Relaxed structures: Pt3Te2

Biaxial strain was applied to Pt3Te2 in the (11-20) plane. Positive strain is tensile. The atoms and the rest of the lattice relaxed, so that the only stress is the imposed one.

Pt3Te2 (R32), relaxed in PBEsol (VASP):
{"group": "R32", "cell": {"a": 6.719, "c": 7.977}, "sites": [["Pt", "9d", 0, 0.2436, 0], ["Te", "6c", 0, 0, 0.2719]]}

Pt3Te2 (R32), relaxed in WC (SIESTA):
{"group": "R32", "cell": {"a": 6.782, "c": 7.96}, "sites": [["Pt", "9d", 0, 0.2404, 0], ["Te", "6c", 0, 0, 0.2791]]}

Pt3Te2 (R32), -1.5% biaxial strain in the (11-20) plane, relaxed in r2SCAN (VASP):
{"group": "C2", "cell": {"a": 6.549, "b": 6.862, "c": 4.668, "beta": 91.29}, "sites": [["Pt", "2a", 0, 0.7583, 0], ["Pt", "4c", 0.1233, 0.123, 0.7547], ["Te", "4c", 0.2281, 0.4978, 0.7322]]}

Pt3Te2 (R32), -1.5% biaxial strain in the (11-20) plane, relaxed in PBEsol (VASP):
{"group": "C2", "cell": {"a": 6.484, "b": 6.825, "c": 4.632, "beta": 91.67}, "sites": [["Pt", "2a", 0, 0.7596, 0], ["Pt", "4c", 0.1228, 0.1225, 0.7559], ["Te", "4c", 0.2235, 0.4977, 0.7281]]}

Pt3Te2 (R32), -0.75% biaxial strain in the (11-20) plane, relaxed in r2SCAN (VASP):
{"group": "C2", "cell": {"a": 6.599, "b": 6.808, "c": 4.703, "beta": 91.29}, "sites": [["Pt", "2a", 0, 0.7568, 0], ["Pt", "4c", 0.1228, 0.1227, 0.755], ["Te", "4c", 0.2301, 0.4989, 0.7322]]}

Pt3Te2 (R32), -0.75% biaxial strain in the (11-20) plane, relaxed in PBEsol (VASP):
{"group": "C2", "cell": {"a": 6.533, "b": 6.771, "c": 4.668, "beta": 91.67}, "sites": [["Pt", "2a", 0, 0.758, 0], ["Pt", "4c", 0.1223, 0.1222, 0.7561], ["Te", "4c", 0.2258, 0.4988, 0.7281]]}

Pt3Te2 (R32), +0.75% biaxial strain in the (11-20) plane, relaxed in r2SCAN (VASP):
{"group": "C2", "cell": {"a": 6.699, "b": 6.704, "c": 4.775, "beta": 91.29}, "sites": [["Pt", "2a", 0, 0.7539, 0], ["Pt", "4c", 0.1219, 0.1219, 0.7556], ["Te", "4c", 0.2343, 0.5011, 0.7324]]}

Pt3Te2 (R32), +0.75% biaxial strain in the (11-20) plane, relaxed in PBEsol (VASP):
{"group": "C2", "cell": {"a": 6.632, "b": 6.667, "c": 4.738, "beta": 91.67}, "sites": [["Pt", "2a", 0, 0.7548, 0], ["Pt", "4c", 0.1214, 0.1214, 0.7565], ["Te", "4c", 0.2304, 0.5012, 0.7283]]}

Pt3Te2 (R32), +1.5% biaxial strain in the (11-20) plane, relaxed in r2SCAN (VASP):
{"group": "C2", "cell": {"a": 6.749, "b": 6.654, "c": 4.81, "beta": 91.29}, "sites": [["Pt", "2a", 0, 0.7525, 0], ["Pt", "4c", 0.1217, 0.1216, 0.7557], ["Te", "4c", 0.2363, 0.5022, 0.7327]]}

Pt3Te2 (R32), +1.5% biaxial strain in the (11-20) plane, relaxed in PBEsol (VASP):
{"group": "C2", "cell": {"a": 6.681, "b": 6.616, "c": 4.773, "beta": 91.67}, "sites": [["Pt", "2a", 0, 0.7532, 0], ["Pt", "4c", 0.1211, 0.121, 0.7566], ["Te", "4c", 0.2326, 0.5023, 0.7286]]}

Pt3Te2 (R32), +1.5% biaxial strain in the (11-20) plane, relaxed in WC (SIESTA):
{"group": "C2", "cell": {"a": 6.694, "b": 6.675, "c": 4.801, "beta": 92.3}, "sites": [["Pt", "2a", 0, 0.7565, 0], ["Pt", "4c", 0.1198, 0.1192, 0.7599], ["Te", "4c", 0.2254, 0.5026, 0.7208]]}

Pt3Te2 (R32), +1.5% biaxial strain in the (11-20) plane, other dimensions held, relaxed in r2SCAN (VASP):
{"group": "C2", "cell": {"a": 6.749, "b": 6.755, "c": 4.81, "beta": 91.29}, "sites": [["Pt", "2a", 0, 0.7535, 0], ["Pt", "4c", 0.1223, 0.1222, 0.755], ["Te", "4c", 0.2371, 0.501, 0.7354]]}

Pt3Te2 (R32), +1.5% biaxial strain in the (11-20) plane, other dimensions held, relaxed in PBEsol (VASP):
{"group": "C2", "cell": {"a": 6.681, "b": 6.719, "c": 4.773, "beta": 91.67}, "sites": [["Pt", "2a", 0, 0.7543, 0], ["Pt", "4c", 0.1218, 0.1218, 0.7558], ["Te", "4c", 0.2334, 0.5011, 0.7316]]}
